Relaxed structures: KAuS

In KAuS, every K atom was replaced by Li, Rb or Cs. Each began in the structure of KAuS, and the atoms and the lattice relaxed within its symmetry.

KAuS (Cmcm), relaxed in PBEsol (Quantum ESPRESSO) (doubtful):
{"group": "Cmcm", "cell": {"a": 6.251, "b": 7.865, "c": 6.488}, "sites": [["Au", "4a", 0, 0, 0], ["K", "4c", 0, 0.3712, 0.75], ["S", "4c", 0, 0.2087, 0.25]]}

KAuS (Cmcm), relaxed in vdW-DF3-opt2 (Quantum ESPRESSO):
{"group": "Cmcm", "cell": {"a": 6.219, "b": 7.83, "c": 6.523}, "sites": [["Au", "4a", 0, 0, 0], ["K", "4c", 0, 0.3722, 0.75], ["S", "4c", 0, 0.2134, 0.25]]}

KAuS (Cmcm), relaxed in HSE06 (VASP) (doubtful: it relaxed to a cell whose proportions differ from the given one's by over 8%):
{"group": "Cmcm", "cell": {"a": 6.374, "b": 7.79, "c": 7.011}, "sites": [["Au", "4a", 0, 0, 0], ["K", "4c", 0, 0.3777, 0.75], ["S", "4c", 0, 0.1934, 0.25]]}

LiAuS (Cmcm), relaxed in PBEsol (Quantum ESPRESSO):
{"group": "Cmcm", "cell": {"a": 4.706, "b": 6.395, "c": 7.555}, "sites": [["Au", "4a", 0, 0, 0], ["Li", "4c", 0, 0.4001, 0.75], ["S", "4c", 0, 0.2076, 0.25]]}

LiAuS (Cmcm), relaxed in LDA (VASP):
{"group": "Cmcm", "cell": {"a": 4.652, "b": 6.285, "c": 7.459}, "sites": [["Au", "4a", 0, 0, 0], ["Li", "4c", 0, 0.3936, 0.75], ["S", "4c", 0, 0.2132, 0.25]]}

LiAuS (Cmcm), relaxed in vdW-DF3-opt2 (Quantum ESPRESSO):
{"group": "Cmcm", "cell": {"a": 4.593, "b": 6.636, "c": 7.69}, "sites": [["Au", "4a", 0, 0, 0], ["Li", "4c", 0, 0.4244, 0.75], ["S", "4c", 0, 0.1996, 0.25]]}

LiAuS (Cmcm), relaxed in r2SCAN (GPAW) (doubtful: it relaxed to a cell whose proportions differ from the given one's by over 8%):
{"group": "Cmcm", "cell": {"a": 4.534, "b": 6.913, "c": 7.809}, "sites": [["Au", "4a", 0, 0, 0], ["Li", "4c", 0, 0.4554, 0.75], ["S", "4c", 0, 0.1838, 0.25]]}

RbAuS (Cmcm), relaxed in vdW-DF3-opt2 (Quantum ESPRESSO):
{"group": "Cmcm", "cell": {"a": 6.548, "b": 8.109, "c": 6.604}, "sites": [["Au", "4a", 0, 0, 0], ["Rb", "4c", 0, 0.3752, 0.75], ["S", "4c", 0, 0.2035, 0.25]]}

RbAuS (Cmcm), relaxed in HSE06 (VASP):
{"group": "Cmcm", "cell": {"a": 6.703, "b": 8.127, "c": 6.963}, "sites": [["Au", "4a", 0, 0, 0], ["Rb", "4c", 0, 0.3764, 0.75], ["S", "4c", 0, 0.1874, 0.25]]}

CsAuS (Cmcm), relaxed in PBEsol (Quantum ESPRESSO):
{"group": "Cmcm", "cell": {"a": 6.93, "b": 8.441, "c": 6.642}, "sites": [["Au", "4a", 0, 0, 0], ["Cs", "4c", 0, 0.3725, 0.75], ["S", "4c", 0, 0.1899, 0.25]]}

CsAuS (Cmcm), relaxed in vdW-DF3-opt2 (Quantum ESPRESSO):
{"group": "Cmcm", "cell": {"a": 6.913, "b": 8.415, "c": 6.71}, "sites": [["Au", "4a", 0, 0, 0], ["Cs", "4c", 0, 0.3766, 0.75], ["S", "4c", 0, 0.193, 0.25]]}

RbAuS (Cmcm), held on the lattice of KAuS, relaxed in PBEsol (Quantum ESPRESSO) (doubtful):
{"group": "Cmcm", "cell": {"a": 6.251, "b": 7.862, "c": 6.49}, "sites": [["Au", "4a", 0, 0, 0], ["Rb", "4c", 0, 0.378, 0.75], ["S", "4c", 0, 0.2081, 0.25]]}

RbAuS (Cmcm), held on the lattice of KAuS, relaxed in LDA (VASP):
{"group": "Cmcm", "cell": {"a": 6.13, "b": 7.775, "c": 6.249}, "sites": [["Au", "4a", 0, 0, 0], ["Rb", "4c", 0, 0.378, 0.75], ["S", "4c", 0, 0.2158, 0.25]]}

RbAuS (Cmcm), held on the lattice of KAuS, relaxed in vdW-DF3-opt2 (Quantum ESPRESSO):
{"group": "Cmcm", "cell": {"a": 6.219, "b": 7.83, "c": 6.523}, "sites": [["Au", "4a", 0, 0, 0], ["Rb", "4c", 0, 0.3783, 0.75], ["S", "4c", 0, 0.2123, 0.25]]}

RbAuS (Cmcm), held on the lattice of KAuS, relaxed in r2SCAN (GPAW):
{"group": "Cmcm", "cell": {"a": 6.306, "b": 7.859, "c": 6.664}, "sites": [["Au", "4a", 0, 0, 0], ["Rb", "4c", 0, 0.3786, 0.75], ["S", "4c", 0, 0.2065, 0.25]]}

RbAuS (Cmcm), held on the lattice of KAuS, relaxed in HSE06 (VASP) (doubtful: it relaxed to a cell whose proportions differ from the given one's by over 8%):
{"group": "Cmcm", "cell": {"a": 6.374, "b": 7.79, "c": 7.01}, "sites": [["Au", "4a", 0, 0, 0], ["Rb", "4c", 0, 0.3827, 0.75], ["S", "4c", 0, 0.1927, 0.25]]}
